Relaxed structures: Lu2AuAlSe5

Hydrostatic pressure was applied to Lu2AuAlSe5. The atoms and the lattice relaxed at each pressure.

Lu2AuAlSe5 (P3m1), at 0.5 GPa, relaxed in rev-vdW-DF2 (VASP):
{"group": "P3m1", "cell": {"a": 3.953, "c": 15.614}, "sites": [["Al", "1b", "1/3", "2/3", 0.9097], ["Au", "1c", "2/3", "1/3", 0.1035], ["Lu", "1a", 0, 0, 0.3108], ["Lu", "1a", 0, 0, 0.6843], ["Se", "1a", 0, 0, 0.9905], ["Se", "1b", "1/3", "2/3", 0.1962], ["Se", "1b", "1/3", "2/3", 0.5956], ["Se", "1c", "2/3", "1/3", 0.4027], ["Se", "1c", "2/3", "1/3", 0.8066]]}

Lu2AuAlSe5 (P3m1), at 1 GPa, relaxed in rev-vdW-DF2 (VASP):
{"group": "P3m1", "cell": {"a": 3.942, "c": 15.538}, "sites": [["Al", "1b", "1/3", "2/3", 0.9093], ["Au", "1c", "2/3", "1/3", 0.1034], ["Lu", "1a", 0, 0, 0.3118], ["Lu", "1a", 0, 0, 0.6834], ["Se", "1a", 0, 0, 0.9905], ["Se", "1b", "1/3", "2/3", 0.1969], ["Se", "1b", "1/3", "2/3", 0.5941], ["Se", "1c", "2/3", "1/3", 0.4044], ["Se", "1c", "2/3", "1/3", 0.8061]]}

Lu2AuAlSe5 (P3m1), at 2 GPa, relaxed in rev-vdW-DF2 (VASP):
{"group": "P3m1", "cell": {"a": 3.922, "c": 15.413}, "sites": [["Al", "1b", "1/3", "2/3", 0.9086], ["Au", "1c", "2/3", "1/3", 0.1031], ["Lu", "1a", 0, 0, 0.3133], ["Lu", "1a", 0, 0, 0.6822], ["Se", "1a", 0, 0, 0.9905], ["Se", "1b", "1/3", "2/3", 0.1981], ["Se", "1b", "1/3", "2/3", 0.5918], ["Se", "1c", "2/3", "1/3", 0.407], ["Se", "1c", "2/3", "1/3", 0.8054]]}
